Relaxed structures: Sc3Al

Films of Sc3Al with (0001) faces were cut to different thicknesses. Each has the bulk's composition, and bare surfaces. The in-plane lattice was held at the bulk's, and all atoms relaxed.

The (0001) surface of Sc3Al (P63/mmc), 5.0 Å film, relaxed in r2SCAN (VASP):
8
Lattice="6.3124 0 0 -3.1562 5.4667 0 0 0 15.4859" pbc="T T F"
Sc 0 1.841 6.436
Sc -1.562 4.546 6.436
Sc 1.562 4.546 6.436
Al 3.156 1.822 6.691
Al 0 3.644 8.794
Sc 1.594 0.92 9.05
Sc 4.718 0.92 9.05
Sc 3.156 3.626 9.05

The (0001) surface of Sc3Al (P63/mmc), 5.0 Å film, relaxed in PBEsol (GPAW):
8
Lattice="6.233 0 0 -3.1165 5.398 0 0 0 15.4859" pbc="T T F"
Sc 0 1.816 6.467
Sc -1.544 4.49 6.467
Sc 1.544 4.49 6.467
Al 3.117 1.799 6.703
Al 0 3.599 8.783
Sc 1.572 0.908 9.019
Sc 4.661 0.908 9.019
Sc 3.117 3.582 9.019

The (0001) surface of Sc3Al (P63/mmc), 9.9 Å film, relaxed in r2SCAN (VASP):
16
Lattice="6.3124 0 0 -3.1562 5.4667 0 0 0 20.4577" pbc="T T F"
Sc 0 1.869 6.406
Sc -1.537 4.532 6.406
Sc 1.537 4.532 6.406
Al 3.156 1.822 6.599
Al 0 3.644 8.93
Sc 1.609 0.929 8.961
Sc 4.703 0.929 8.961
Sc 3.156 3.608 8.961
Al 3.156 1.822 11.527
Sc 0 1.858 11.497
Sc -1.547 4.538 11.497
Sc 1.547 4.538 11.497
Al 0 3.644 13.859
Sc 1.619 0.935 14.051
Sc 4.694 0.935 14.051
Sc 3.156 3.598 14.051

The (0001) surface of Sc3Al (P63/mmc), 9.9 Å film, relaxed in PBEsol (GPAW):
16
Lattice="6.233 0 0 -3.1165 5.398 0 0 0 20.4577" pbc="T T F"
Sc 0 1.843 6.461
Sc -1.52 4.476 6.461
Sc 1.52 4.476 6.461
Al 3.117 1.799 6.629
Al 0 3.599 8.94
Sc 1.586 0.915 8.977
Sc 4.647 0.915 8.977
Sc 3.117 3.567 8.977
Sc 0 1.831 11.481
Al 3.117 1.799 11.517
Sc -1.531 4.483 11.481
Sc 1.531 4.483 11.481
Al 0 3.599 13.829
Sc 1.596 0.922 13.996
Sc 4.637 0.922 13.996
Sc 3.117 3.555 13.996
